Relaxed structures: InGaO3

A uniaxial stress strained InGaO3 along [11-20]. Positive strain is tensile. The atoms and the rest of the lattice relaxed, so that the only stress is the imposed one.

InGaO3 (P63/mmc), -0.75% uniaxial strain along [11-20], relaxed in r2SCAN (our DFT code):
{"group": "Cmcm", "cell": {"a": 3.296, "b": 5.77, "c": 12.07}, "sites": [["Ga", "4c", 0, 0.3343, 0.25], ["In", "4a", 0, 0, 0], ["O", "4c", 0, 0.0023, 0.25], ["O", "8f", 0, 0.3327, 0.0876]]}

InGaO3 (P63/mmc), -0.75% uniaxial strain along [11-20], relaxed in PBEsol (our DFT code):
{"group": "Cmcm", "cell": {"a": 3.301, "b": 5.779, "c": 12.076}, "sites": [["Ga", "4c", 0, 0.3344, 0.25], ["In", "4a", 0, 0, 0], ["O", "4c", 0, 0.0024, 0.25], ["O", "8f", 0, 0.3327, 0.0874]]}

InGaO3 (P63/mmc), -0.75% uniaxial strain along [11-20], relaxed in r2SCAN+D4 (our DFT code):
{"group": "Cmcm", "cell": {"a": 3.288, "b": 5.757, "c": 12.039}, "sites": [["Ga", "4c", 0, 0.3343, 0.25], ["In", "4a", 0, 0, 0], ["O", "4c", 0, 0.0023, 0.25], ["O", "8f", 0, 0.3327, 0.0876]]}

InGaO3 (P63/mmc), -0.75% uniaxial strain along [11-20], relaxed in LDA (SIESTA):
{"group": "Cmcm", "cell": {"a": 3.3, "b": 5.777, "c": 11.944}, "sites": [["Ga", "4c", 0, 0.3344, 0.25], ["In", "4a", 0, 0, 0], ["O", "4c", 0, 0.0022, 0.25], ["O", "8f", 0, 0.3325, 0.087]]}

InGaO3 (P63/mmc), -1.5% uniaxial strain along [11-20], relaxed in r2SCAN (our DFT code):
{"group": "Cmcm", "cell": {"a": 3.271, "b": 5.787, "c": 12.095}, "sites": [["Ga", "4c", 0, 0.3353, 0.25], ["In", "4a", 0, 0, 0], ["O", "4c", 0, 0.0045, 0.25], ["O", "8f", 0, 0.3321, 0.0878]]}

InGaO3 (P63/mmc), -1.5% uniaxial strain along [11-20], relaxed in PBEsol (our DFT code):
{"group": "Cmcm", "cell": {"a": 3.276, "b": 5.797, "c": 12.101}, "sites": [["Ga", "4c", 0, 0.3355, 0.25], ["In", "4a", 0, 0, 0], ["O", "4c", 0, 0.0046, 0.25], ["O", "8f", 0, 0.332, 0.0876]]}

InGaO3 (P63/mmc), -1.5% uniaxial strain along [11-20], relaxed in r2SCAN+D4 (our DFT code):
{"group": "Cmcm", "cell": {"a": 3.264, "b": 5.775, "c": 12.063}, "sites": [["Ga", "4c", 0, 0.3352, 0.25], ["In", "4a", 0, 0, 0], ["O", "4c", 0, 0.0044, 0.25], ["O", "8f", 0, 0.332, 0.0878]]}

InGaO3 (P63/mmc), -1.5% uniaxial strain along [11-20], relaxed in LDA (SIESTA):
{"group": "Cmcm", "cell": {"a": 3.275, "b": 5.795, "c": 11.968}, "sites": [["Ga", "4c", 0, 0.3353, 0.25], ["In", "4a", 0, 0, 0], ["O", "4c", 0, 0.0045, 0.25], ["O", "8f", 0, 0.3317, 0.0871]]}

InGaO3 (P63/mmc), -2.25% uniaxial strain along [11-20], relaxed in r2SCAN (our DFT code):
{"group": "Cmcm", "cell": {"a": 3.246, "b": 5.805, "c": 12.119}, "sites": [["Ga", "4c", 0, 0.3361, 0.25], ["In", "4a", 0, 0, 0], ["O", "4c", 0, 0.0066, 0.25], ["O", "8f", 0, 0.3314, 0.088]]}

InGaO3 (P63/mmc), -2.25% uniaxial strain along [11-20], relaxed in PBEsol (our DFT code):
{"group": "Cmcm", "cell": {"a": 3.252, "b": 5.815, "c": 12.125}, "sites": [["Ga", "4c", 0, 0.3364, 0.25], ["In", "4a", 0, 0, 0], ["O", "4c", 0, 0.0068, 0.25], ["O", "8f", 0, 0.3313, 0.0878]]}

InGaO3 (P63/mmc), -2.25% uniaxial strain along [11-20], relaxed in r2SCAN+D4 (our DFT code):
{"group": "Cmcm", "cell": {"a": 3.239, "b": 5.793, "c": 12.087}, "sites": [["Ga", "4c", 0, 0.336, 0.25], ["In", "4a", 0, 0, 0], ["O", "4c", 0, 0.0066, 0.25], ["O", "8f", 0, 0.3313, 0.088]]}

InGaO3 (P63/mmc), -2.25% uniaxial strain along [11-20], relaxed in LDA (SIESTA):
{"group": "Cmcm", "cell": {"a": 3.25, "b": 5.813, "c": 11.992}, "sites": [["Ga", "4c", 0, 0.3362, 0.25], ["In", "4a", 0, 0, 0], ["O", "4c", 0, 0.0066, 0.25], ["O", "8f", 0, 0.3309, 0.0873]]}

InGaO3 (P63/mmc), -2.25% uniaxial strain along [11-20], other dimensions held, relaxed in r2SCAN (our DFT code):
{"group": "Cmcm", "cell": {"a": 3.246, "b": 5.752, "c": 12.045}, "sites": [["Ga", "4c", 0, 0.3352, 0.25], ["In", "4a", 0, 0, 0], ["O", "4c", 0, 0.0047, 0.25], ["O", "8f", 0, 0.3318, 0.088]]}

InGaO3 (P63/mmc), -2.25% uniaxial strain along [11-20], other dimensions held, relaxed in PBEsol (our DFT code):
{"group": "Cmcm", "cell": {"a": 3.252, "b": 5.761, "c": 12.051}, "sites": [["Ga", "4c", 0, 0.3354, 0.25], ["In", "4a", 0, 0, 0], ["O", "4c", 0, 0.0048, 0.25], ["O", "8f", 0, 0.3317, 0.0878]]}

InGaO3 (P63/mmc), -2.25% uniaxial strain along [11-20], other dimensions held, relaxed in r2SCAN+D4 (our DFT code):
{"group": "Cmcm", "cell": {"a": 3.239, "b": 5.739, "c": 12.014}, "sites": [["Ga", "4c", 0, 0.3351, 0.25], ["In", "4a", 0, 0, 0], ["O", "4c", 0, 0.0047, 0.25], ["O", "8f", 0, 0.3317, 0.088]]}

InGaO3 (P63/mmc), -2.25% uniaxial strain along [11-20], other dimensions held, relaxed in LDA (SIESTA):
{"group": "Cmcm", "cell": {"a": 3.25, "b": 5.759, "c": 11.919}, "sites": [["Ga", "4c", 0, 0.3354, 0.25], ["In", "4a", 0, 0, 0], ["O", "4c", 0, 0.0048, 0.25], ["O", "8f", 0, 0.3315, 0.0874]]}
